Crystal record: SnGeBi4Se8 (C2/m)

SnGeBi4Se8 was derived from SnGeBi4Te8 (C2/m; itself made from GeBi2Te4 by substitution) by replacing Te by Se.

How was it computed?
The geometry is from rVV10 (our DFT code, 420 eV cutoff) under symmetry constraints. Single-point runs followed with the hybrid PBE0 (VASP) and GLLB-SC (GPAW).

Computing times, on virtual CPUs of a shared Intel Xeon (Granite Rapids) server
Method | k-points | One run
rVV10 (our DFT code) | 5×3×5 | 2.5 min on 2 CPUs
GLLB-SC (GPAW) | 5×3×5 | not given
PBE0 (VASP) | 3×2×3 | not given
One run is the wall time to compute the 14-atom cell from scratch, at fixed geometry with those k-points, plus any analysis of its bands, orbitals and charges, which differs between methods.

The PBE0 k-mesh misses a band edge, which was reached by a step of 0.20 eV along the rVV10 bands. Spin-orbit coupling is left out of the properties listed below, though the crystal holds Bi. The geometry comes from the rVV10 functional, which tends to make lattice constants too large, by up to about 3%.

What does the calculation predict?
Property | Method and value
Band gap (eV) | rVV10 gives 0.23, PBE0 gives 1.21, GLLB-SC gives 0.79
Formation energy (eV/atom) | rVV10 gives −0.376
Volume per atom (Å³) | rVV10 gives 28.91
Bulk modulus (GPa) | rVV10 gives 40

The rVV10 gap is so narrow that the bands may be crossed or inverted. The tight-binding model GFN1-xTB disagrees on the volume per atom, giving 24.15 Å³.

What is known of its stability?
At 0 K, rVV10 finds it unstable, with imaginary vibration at the zone centre (down to 26i cm⁻¹).

Where are the atoms?
The crystal is monoclinic (C2/m). Its primitive cell in fractional coordinates:
a, b, c = 4.218, 7.321, 13.333 Å; α, β, γ = 95.34°, 99.1°, 90°
Ge 0 0 0
Sn 0.5 0.5 0
Se 0.201 0.0639 0.4019
Se 0.2998 0.4295 0.5996
Se 0.4366 0.1354 0.8731
Se 0.0654 0.345 0.1308
Se 0.7002 0.5705 0.4004
Se 0.799 0.9361 0.5981
Se 0.9346 0.655 0.8692
Se 0.5634 0.8646 0.1269
Bi 0.6404 0.2119 0.2809
Bi 0.8599 0.2843 0.7198
Bi 0.1401 0.7157 0.2802
Bi 0.3596 0.7881 0.7191